Tetragonal Ca6TbFe4Sb13 from first principles

The starting structure is that of Ca7Ni4Sn13 (P4/m), with the Ca on one of its sites replaced by Tb, Ni replaced by Fe, and Sn replaced by Sb.

VASP relaxed the atoms and the lattice in PBE, with PBE PAW potentials (Ca_pv, Fe_pv, Sb, Tb_3), a 520 eV cutoff, Gaussian smearing of 0.1 eV and 2×2×6 k-points along the computed cell's own vectors. The spins are collinear and spin–orbit coupling is left out, so no moment has an orbital part. An atom's moment is the part within a sphere round it, so the atoms' moments needn't add up to the cell's. In a test, a search of spin orders like the one below ended with antiparallel spins for three in four known antiferromagnets, and with parallel ones for seven in eight ferromagnets.

Computing times, on virtual CPUs of a shared Intel Xeon server
Method | k-points | Work | Runs | Total CPU time
PBE (VASP) | 2×2×6 | 1 cell of 24 atoms, relaxed | 6 | 15 h
A total includes any relaxation, mostly from another method's geometry, and further runs for band edges, spin states, other properties or references, whose cells and meshes can differ.

The 4f electrons of Tb are frozen in the core, as in Tb³⁺, so no computed moment includes theirs. By Hund's rules the free ion has 9 μB, from spin and orbit together, and a crystal's field can lower that. The PBE formation energy is against the pure elements, each relaxed by the same method, and has no fitted corrections. In a test on known compounds, such values lay typically 0.05 eV per atom from measured enthalpies, and over 0.18 in one case of ten. It doesn't show whether the crystal is stable against other compounds.

Net spin moment of the 24-atom cell, without the 4f electrons of Tb: PBE gives 0.01 μB
Formation energy: PBE gives −0.484 eV/atom
Volume: PBE gives 24.62 Å³ per atom

In PBE the state given has no atom with a moment of 0.1 μB or more, and no gap or one of under 0.1 eV. Its spins started with sizes of 3 μB on Fe. The crystal was first relaxed from a start with parallel spins, and two other patterns of signs were then tried at that geometry. The first state is the one given. The nearest other had antiparallel spins that cancel, and lay within 1 meV per atom of Fe of it, above or below. So small a difference leaves the true order open. The relaxation kept the symmetry of the atoms and their starting spins. Any distortions of under 0.02 Å were then averaged out.

The crystal is tetragonal (P4/m). Its 24-atom cell in POSCAR format:
Ca6TbFe4Sb13
1.0
11.3705 0 0
0 11.3705 0
0 0 4.5697
Ca Fe Sb Tb
6 4 13 1
Direct
0.8454 0.1905 0
0.8095 0.8454 0
0.1546 0.8095 0
0.1905 0.1546 0
0 0.5 0
0.5 0 0
0.7561 0.6256 0.5
0.3744 0.7561 0.5
0.6256 0.2439 0.5
0.2439 0.3744 0.5
0.0406 0.2834 0.5
0.9594 0.7166 0.5
0.2098 0.5997 0.5
0.5839 0.3147 0
0.6853 0.5839 0
0.7902 0.4003 0.5
0.7166 0.0406 0.5
0 0 0.5
0.2834 0.9594 0.5
0.4161 0.6853 0
0.5997 0.7902 0.5
0.3147 0.4161 0
0.4003 0.2098 0.5
0.5 0.5 0.5

Spin moments in μB, without the 4f electrons of Tb, in the same order of atoms:
PBE: 0.00 0.00 0.00 0.00 0.00 0.00 0.00 0.00 0.00 0.00 0.00 0.00 0.00 0.00 0.00 0.00 0.00 0.00 0.00 0.00 0.00 0.00 0.00 0.00